Relaxed structures: NaBa2AgBr6

Hydrostatic pressure was applied to NaBa2AgBr6. The atoms and the lattice relaxed at each pressure.

NaBa2AgBr6 (R3), relaxed in PBEsol (our DFT code):
{"group": "R3", "cell": {"a": 7.677, "c": 19.672}, "sites": [["Ag", "3a", 0, 0, 0.5034], ["Ba", "3a", 0, 0, 0.2119], ["Ba", "3a", 0, 0, 0.7114], ["Br", "9b", 0.0069, 0.3957, 0.7635], ["Br", "9b", 0.0169, 0.6165, 0.2614], ["Na", "3a", 0, 0, 0.0026]]}

NaBa2AgBr6 (R3), relaxed in AM05 (VASP):
{"group": "R3", "cell": {"a": 7.73, "c": 20.315}, "sites": [["Ag", "3a", 0, 0, 0.496], ["Ba", "3a", 0, 0, 0.292], ["Ba", "3a", 0, 0, 0.7921], ["Br", "9b", 0.0565, 0.3392, 0.5684], ["Br", "9b", 0.0626, 0.7096, 0.0711], ["Na", "3a", 0, 0, 0.9974]]}

NaBa2AgBr6 (R3), relaxed in r2SCAN+D3(BJ)-ATM (our DFT code):
{"group": "R3", "cell": {"a": 7.775, "c": 19.431}, "sites": [["Ag", "3a", 0, 0, 0.5018], ["Ba", "3a", 0, 0, 0.2159], ["Ba", "3a", 0, 0, 0.7144], ["Br", "9b", 0.0097, 0.3994, 0.7621], ["Br", "9b", 0.0127, 0.6117, 0.2611], ["Na", "3a", 0, 0, 0.0022]]}

NaBa2AgBr6 (R3), at 0.5 GPa, relaxed in r2SCAN (our DFT code):
{"group": "R3", "cell": {"a": 7.774, "c": 19.36}, "sites": [["Ag", "3a", 0, 0, 0.5017], ["Ba", "3a", 0, 0, 0.2164], ["Ba", "3a", 0, 0, 0.7149], ["Br", "9b", 0.0099, 0.4001, 0.7619], ["Br", "9b", 0.0128, 0.6111, 0.261], ["Na", "3a", 0, 0, 0.0021]]}

NaBa2AgBr6 (R3), at 0.5 GPa, relaxed in PBEsol (our DFT code):
{"group": "R3", "cell": {"a": 7.671, "c": 19.135}, "sites": [["Ag", "3a", 0, 0, 0.5018], ["Ba", "3a", 0, 0, 0.2156], ["Ba", "3a", 0, 0, 0.7144], ["Br", "9b", 0.0084, 0.399, 0.7626], ["Br", "9b", 0.0159, 0.6133, 0.2608], ["Na", "3a", 0, 0, 0.0018]]}

NaBa2AgBr6 (R3), at 0.5 GPa, relaxed in AM05 (VASP):
{"group": "R3", "cell": {"a": 7.696, "c": 19.888}, "sites": [["Ag", "3a", 0, 0, 0.4966], ["Ba", "3a", 0, 0, 0.2899], ["Ba", "3a", 0, 0, 0.7895], ["Br", "9b", 0.0598, 0.3398, 0.5693], ["Br", "9b", 0.0649, 0.714, 0.0716], ["Na", "3a", 0, 0, 0.9974]]}

NaBa2AgBr6 (R3), at 1 GPa, relaxed in r2SCAN (our DFT code):
{"group": "R3", "cell": {"a": 7.789, "c": 18.675}, "sites": [["Ag", "3a", 0, 0, 0.5008], ["Ba", "3a", 0, 0, 0.2805], ["Ba", "3a", 0, 0, 0.7779], ["Br", "9b", 0.0698, 0.3449, 0.5725], ["Br", "9b", 0.0707, 0.7249, 0.0734], ["Na", "3a", 0, 0, 0.9993]]}

NaBa2AgBr6 (R3), at 1 GPa, relaxed in PBEsol (our DFT code):
{"group": "R3", "cell": {"a": 7.703, "c": 18.338}, "sites": [["Ag", "3a", 0, 0, 0.5018], ["Ba", "3a", 0, 0, 0.2804], ["Ba", "3a", 0, 0, 0.7776], ["Br", "9b", 0.0689, 0.3445, 0.5718], ["Br", "9b", 0.0717, 0.722, 0.0735], ["Na", "3a", 0, 0, 0.0002]]}

NaBa2AgBr6 (R3), at 1 GPa, relaxed in AM05 (VASP):
{"group": "R3", "cell": {"a": 7.679, "c": 19.414}, "sites": [["Ag", "3a", 0, 0, 0.4977], ["Ba", "3a", 0, 0, 0.2873], ["Ba", "3a", 0, 0, 0.7863], ["Br", "9b", 0.063, 0.3409, 0.5702], ["Br", "9b", 0.0672, 0.7175, 0.0722], ["Na", "3a", 0, 0, 0.9978]]}

NaBa2AgBr6 (R3), at 2 GPa, relaxed in r2SCAN (our DFT code):
{"group": "R3", "cell": {"a": 7.881, "c": 16.92}, "sites": [["Ag", "3a", 0, 0, 0.5071], ["Ba", "3a", 0, 0, 0.2662], ["Ba", "3a", 0, 0, 0.755], ["Br", "9b", 0.0712, 0.7282, 0.0782], ["Br", "9b", 0.0714, 0.3454, 0.5769], ["Na", "3a", 0, 0, 0.0025]]}

NaBa2AgBr6 (R3), at 2 GPa, relaxed in PBEsol (our DFT code):
{"group": "R3", "cell": {"a": 7.836, "c": 16.32}, "sites": [["Ag", "3a", 0, 0, 0.51], ["Ba", "3a", 0, 0, 0.2658], ["Ba", "3a", 0, 0, 0.7486], ["Br", "9b", 0.0685, 0.3439, 0.5772], ["Br", "9b", 0.0703, 0.7239, 0.0788], ["Na", "3a", 0, 0, 0.0038]]}

NaBa2AgBr6 (R3), at 2 GPa, relaxed in AM05 (VASP) (doubtful: it relaxed to a cell whose proportions differ from the given one's by over 8%):
{"group": "R3", "cell": {"a": 7.721, "c": 18.047}, "sites": [["Ag", "3a", 0, 0, 0.5037], ["Ba", "3a", 0, 0, 0.2786], ["Ba", "3a", 0, 0, 0.7746], ["Br", "9b", 0.0689, 0.3454, 0.5721], ["Br", "9b", 0.0717, 0.7218, 0.074], ["Na", "3a", 0, 0, 0.001]]}
